Relaxed structures: Cs3PdH5

One point defect at a time was put into Cs3PdH5: Pd vacancy; He interstitial; Cu interstitial. The perfect cell has 36 atoms. Its lattice was held, and the atoms relaxed.

A neutral Pd vacancy in Cs3PdH5 (P4/mbm), 36-atom cell, spin-polarized, relaxed in r2SCAN:
{"group": "Immm", "cell": {"a": 11.518, "b": 11.518, "c": 12.636}, "sites": [["Cs", "8l", 0, 0.3175, 0.2476], ["Cs", "8m", 0.1892, 0, 0.2401], ["Cs", "8n", 0.2482, 0.2495, 0.5], ["H", "8k", 0.25, 0.25, 0.25], ["H", "8l", 0, 0.0986, 0.4667], ["H", "8l", 0, 0.1028, 0.0909], ["H", "8m", 0.1027, 0.5, 0.4083], ["H", "8m", 0.1031, 0.5, 0.091], ["Pd", "2a", 0, 0, 0], ["Pd", "2b", 0, 0.5, 0.5], ["Pd", "2d", 0, 0.5, 0]]}

A neutral Pd vacancy in Cs3PdH5 (P4/mbm), 36-atom cell, spin-polarized, relaxed in PBEsol:
{"group": "Immm", "cell": {"a": 11.328, "b": 11.328, "c": 12.395}, "sites": [["Cs", "8l", 0, 0.3192, 0.249], ["Cs", "8m", 0.1874, 0, 0.2514], ["Cs", "8n", 0.2426, 0.2346, 0], ["H", "8k", 0.25, 0.25, 0.25], ["H", "8l", 0, 0.0993, 0.466], ["H", "8l", 0, 0.1039, 0.0932], ["H", "8m", 0.1045, 0.5, 0.0929], ["H", "8m", 0.1054, 0.5, 0.4065], ["Pd", "2a", 0, 0, 0], ["Pd", "2b", 0, 0.5, 0.5], ["Pd", "2d", 0, 0.5, 0]]}

A neutral He interstitial in Cs3PdH5 (P4/mbm), 36-atom cell, relaxed in r2SCAN:
37
Lattice="8.1446 0 6.3181 0 8.1446 6.3181 -8.1446 0 6.3181" pbc="T T T"
H 0.021 0.017 3.097
H -3.122 0.787 5.162
H 4.912 0.839 5.161
H 0.851 3.245 5.169
H -0.838 4.892 5.16
Pd 4.086 0 6.318
He -6.039 1.635 6.318
Pd 0.005 4.07 6.318
H -3.122 0.787 7.474
H 4.912 0.839 7.475
H 0.851 3.245 7.467
H -0.838 4.892 7.476
Cs -5.54 1.485 9.437
Cs 6.673 2.592 9.447
H 0.021 0.017 9.54
Cs 2.605 1.485 9.517
Cs -1.471 2.592 9.507
H -4.065 4.06 9.455
H 4.08 4.06 9.499
Cs -6.62 5.597 9.503
Cs 1.525 5.597 9.452
Cs -2.545 6.63 9.485
H 0.799 3.43 11.476
H -0.905 5.029 11.473
H -4.765 7.234 11.485
H 3.258 7.306 11.484
Cs -4.036 4.102 12.636
Cs 4.11 4.149 12.636
Pd -0.054 4.231 12.636
Cs 7.885 7.956 12.636
Pd -3.932 8.075 12.636
Cs -0.017 8.137 12.636
H 0.799 3.43 13.796
H -0.905 5.029 13.799
H -4.765 7.234 13.787
H 3.258 7.306 13.788
Cs -2.545 6.63 15.787

A neutral He interstitial in Cs3PdH5 (P4/mbm), 36-atom cell, relaxed in PBEsol:
37
Lattice="8.0103 0 6.1976 0 8.0103 6.1976 -8.0103 0 6.1976" pbc="T T T"
H 0.02 0.016 3.036
H -3.054 0.788 5.043
H 4.846 0.841 5.042
H -0.844 4.82 5.04
H 0.854 3.179 5.053
He -5.983 1.581 6.198
Pd 0.004 4.002 6.198
H 0.854 3.179 7.342
H -3.054 0.788 7.352
H 4.846 0.841 7.354
H -0.844 4.82 7.356
Cs -5.448 1.46 9.258
Cs 2.563 1.46 9.335
Cs -1.443 2.551 9.331
Cs 6.567 2.551 9.262
H -3.995 3.993 9.278
H 4.015 3.993 9.315
Cs -6.508 5.507 9.328
Cs 1.502 5.507 9.265
Cs -2.504 6.52 9.306
H 0.02 0.016 9.36
H 0.809 3.381 11.237
H -0.906 4.966 11.232
H -4.694 7.097 11.247
H 3.196 7.169 11.245
Cs -3.957 4.04 12.395
Cs 4.047 4.094 12.395
Pd -0.049 4.176 12.395
Cs 7.724 7.787 12.395
Pd -3.862 7.94 12.395
Cs -0.023 7.993 12.395
Pd 4.023 8.009 12.395
H -4.694 7.097 13.543
H 3.196 7.169 13.545
H 0.809 3.381 13.554
H -0.906 4.966 13.558
Cs -2.504 6.52 15.485

A neutral Cu interstitial in Cs3PdH5 (P4/mbm), 36-atom cell, spin-polarized, relaxed in r2SCAN:
37
Lattice="8.1446 0 6.3181 0 8.1446 6.3181 -8.1446 0 6.3181" pbc="T T T"
Cs -1.342 2.523 3.137
Cs 2.623 1.464 3.258
H 4.981 0.741 5.153
H 0.997 3.041 5.179
H -0.663 4.705 5.163
H -6.106 0.585 5.93
Pd -4.448 0.386 6.326
Cs 4.32 3.714 6.316
Pd 0.188 3.893 6.327
Cs -3.567 4.571 6.33
Cs -0.49 7.648 6.321
H -2.784 0.415 6.467
H -4.649 2.043 6.73
H 4.987 0.75 7.488
H 1.04 3.084 7.475
H -0.624 4.745 7.491
Cs -1.463 2.445 9.326
Cs 2.617 1.456 9.396
H 4.214 4.037 9.453
Cs 1.558 5.423 9.517
H 0.044 8.011 9.518
H -3.911 4.099 9.584
Cs -6.51 5.543 9.644
Cs -2.615 6.741 9.987
H -0.849 4.773 11.46
H 3.331 7.238 11.482
H 0.701 2.809 11.552
H -4.477 6.867 12.498
Cu 1.863 2.219 12.646
Pd 0.061 4.018 12.644
Pd 4.156 8.069 12.644
Cs 0.367 7.905 12.655
H 1.265 3.372 13.736
H -0.689 4.931 13.83
H 3.34 7.245 13.817
Cs -2.661 6.696 15.299
H -0.019 7.991 15.705

A neutral Cu interstitial in Cs3PdH5 (P4/mbm), 36-atom cell, spin-polarized, relaxed in PBEsol:
37
Lattice="8.0103 0 6.1976 0 8.0103 6.1976 -8.0103 0 6.1976" pbc="T T T"
Cs -1.323 2.492 3.062
Cs 2.566 1.431 3.206
H 4.91 0.741 5.031
H -0.694 4.652 5.042
H 0.966 2.981 5.061
H -5.995 0.526 5.789
Pd -4.347 0.352 6.205
Cs 4.232 3.642 6.188
Pd 0.166 3.847 6.206
H -2.694 0.366 6.348
H -4.523 1.999 6.63
H 4.92 0.753 7.364
H 1.032 3.048 7.351
H -0.638 4.708 7.37
Cs -1.469 2.396 9.093
Cs 2.583 1.447 9.206
H 4.139 3.977 9.265
H 0.037 7.885 9.345
H -3.863 4.028 9.391
Cs 1.521 5.336 9.351
Cs -6.393 5.482 9.515
Cs -2.564 6.621 9.78
H -0.894 4.653 11.241
H 3.26 7.103 11.245
H 0.681 2.754 11.309
H -4.36 6.709 12.254
Cu 1.852 2.161 12.403
Pd 0.064 3.948 12.403
Cs 4.485 4.507 12.399
Cs 7.517 7.538 12.408
Cs 0.372 7.793 12.421
Pd 4.088 7.936 12.403
H 1.257 3.332 13.499
H -0.641 4.907 13.565
H 3.272 7.113 13.578
Cs -2.609 6.579 15.025
H -0.015 7.876 15.416
